Magnetic moments of Cs2Na2VO4 (C2/m)

The starting structure is that of Cs2Na2IrO4 (C2/m), with Ir replaced by V.

VASP relaxed the atoms and the lattice in PBE+U, with PBE PAW potentials (O, Na_pv, V_pv, Cs_sv), a 520 eV cutoff, Gaussian smearing of 0.05 eV, U = 3.25 eV on V d and 4×4×3 k-points along the computed cell's own vectors. r2SCAN was run once at that geometry, with no U, from the same starting spins. The spins are collinear and spin–orbit coupling is left out, so no moment has an orbital part. An atom's moment is the part within a sphere round it, so the atoms' moments needn't add up to the cell's. In a test, such moments on V to Ni lay typically 0.2 to 0.4 μB from measured ordered moments. In a test, a search of spin orders like the one below ended with antiparallel spins for three in four known antiferromagnets, and with parallel ones for seven in eight ferromagnets.

Computing times, on virtual CPUs of a shared Intel Xeon server
Method | k-points | Work | Runs | Total CPU time
PBE+U (VASP) | 4×4×3 | 1 cell of 18 atoms, relaxed | 4 | 83 min
r2SCAN (VASP) | 4×4×3 | 1 cell of 18 atoms, fixed geometry | 1 | 68 min
A total includes any relaxation, mostly from another method's geometry, and further runs for band edges, spin states, other properties or references, whose cells and meshes can differ.

A machine-learned potential finds that the relaxed structure, once disturbed, distorts and gains about 154 meV per atom or more. The PBE+U formation energy is against the pure elements, each relaxed by the same method but with no U on V. It includes the fitted corrections of Wang et al. (2021) that the Materials Project uses: −0.687 eV for each O and −1.700 eV for each V. In a test on known compounds, such values lay typically 0.05 eV per atom from measured enthalpies, and over 0.18 in one case of ten. It doesn't show whether the crystal is stable against other compounds.

Net spin moment of the 18-atom cell: PBE+U gives 2.00 μB, r2SCAN gives 2.00 μB
Formation energy: PBE+U gives −1.812 eV/atom
Volume: PBE+U gives 18.75 Å³ per atom

In PBE+U the state given has parallel spins, and a gap at the computed k-points. Its spins started with sizes of 3 μB on V. The crystal was first relaxed from a start with parallel spins, and one other pattern of signs was then tried at that geometry. The first state is the one given. The other had antiparallel spins that cancel, and lay within 1 meV per atom of V of it, above or below. So small a difference leaves the true order open. The relaxation kept the symmetry of the atoms and their starting spins. Any distortions of under 0.02 Å were then averaged out.

The crystal is monoclinic, C2/m (No. 12), with a = 12.030 Å, b = 5.991 Å, c = 9.678 Å, β = 104.6°. These and the sites are of the conventional cell, and the computed one has 18 atoms.

Element | Site | Position | Spin moment in PBE+U (μB) | Spin moment in r2SCAN (μB)
O | 8j | 0.1135, 0.2791, 0.5279 | −0.05 | −0.04
O | 4i | 0.8790, 0, 0.0891 | −0.05 | −0.05
O | 4i | 0.1040, 0, 0.1817 | −0.05 | −0.04
Na | 4i | 0.0235, 0, 0.6553 | 0.00 | 0.00
Na | 4i | 0.2158, 0, 0.4253 | 0.00 | 0.00
V | 2a | 0, 0, 0 | 0.96 | 0.88
V | 2d | 0, 1/2, 1/2 | 0.96 | 0.90
Cs | 4i | 0.3301, 0, 0.1367 | 0.01 | 0.01
Cs | 4i | 0.6767, 0, 0.2473 | 0.01 | 0.01